Relaxed structures: Ni3AgZn4

Films of Ni3AgZn4 with (010) faces were cut to different thicknesses. Each has the bulk's composition, and bare surfaces. Indices refer to the conventional cell of the ordered crystal (Cmmm). The in-plane lattice was held at the bulk's, and all atoms relaxed.

The (010) surface of Ni3AgZn4 (Cmmm), 6.0 Å film, relaxed in PBEsol (VASP):
8
Lattice="2.7149 0 0 0 6.1013 0 0 0 18.5439" pbc="T T F"
Ni 0 0 6.674
Zn 1.357 1.759 7.612
Zn 1.357 4.342 7.612
Ag 0 0 9.272
Ni 0 3.051 9.272
Zn 1.357 1.759 10.932
Zn 1.357 4.342 10.932
Ni 0 0 11.87

The (010) surface of Ni3AgZn4 (Cmmm), 12.0 Å film, relaxed in PBEsol (VASP):
16
Lattice="2.7149 0 0 0 6.1013 0 0 0 24.551" pbc="T T F"
Ni 0 0 6.67
Zn 1.357 1.747 7.616
Zn 1.357 4.354 7.616
Ni 0 3.051 9.216
Ag 0 0 9.321
Zn 1.357 1.74 10.881
Zn 1.357 4.361 10.881
Ni 0 0 12.035
Ni 0 3.051 12.516
Zn 1.357 1.31 13.67
Zn 1.357 4.791 13.67
Ag 0 3.051 15.23
Ni 0 0 15.335
Zn 1.357 1.303 16.935
Zn 1.357 4.798 16.935
Ni 0 3.051 17.881

The (010) surface of Ni3AgZn4 (Cmmm), 18.0 Å film, relaxed in PBEsol (VASP):
24
Lattice="2.7149 0 0 0 6.1013 0 0 0 30.5581" pbc="T T F"
Ni 0 0 6.666
Zn 1.357 1.743 7.618
Zn 1.357 4.359 7.618
Ni 0 3.051 9.21
Ag 0 0 9.321
Zn 1.357 1.738 10.879
Zn 1.357 4.363 10.879
Ni 0 0 12.041
Ni 0 3.051 12.512
Zn 1.357 1.329 13.666
Zn 1.357 4.773 13.666
Ni 0 0 15.279
Ag 0 3.051 15.279
Zn 1.357 1.329 16.892
Zn 1.357 4.773 16.892
Ni 0 3.051 18.046
Ni 0 0 18.517
Zn 1.357 1.738 19.679
Zn 1.357 4.363 19.679
Ag 0 0 21.237
Ni 0 3.051 21.348
Zn 1.357 1.743 22.94
Zn 1.357 4.359 22.94
Ni 0 0 23.892
